Relaxed structures: HgZn2Te3

In HgZn2Te3, every Zn atom was replaced by Mg or Cd. Each began in the structure of HgZn2Te3, and the atoms and the lattice relaxed within its symmetry.

HgCd2Te3 (P3m1), held on the lattice of HgZn2Te3, relaxed in PBEsol (Quantum ESPRESSO):
{"group": "P3m1", "cell": {"a": 4.393, "c": 10.806}, "sites": [["Cd", "1a", 0, 0, 0.5007], ["Cd", "1c", "2/3", "1/3", 0.8327], ["Hg", "1b", "1/3", "2/3", 0.1656], ["Te", "1a", 0, 0, 0.2519], ["Te", "1b", "1/3", "2/3", 0.9155], ["Te", "1c", "2/3", "1/3", 0.5835]]}
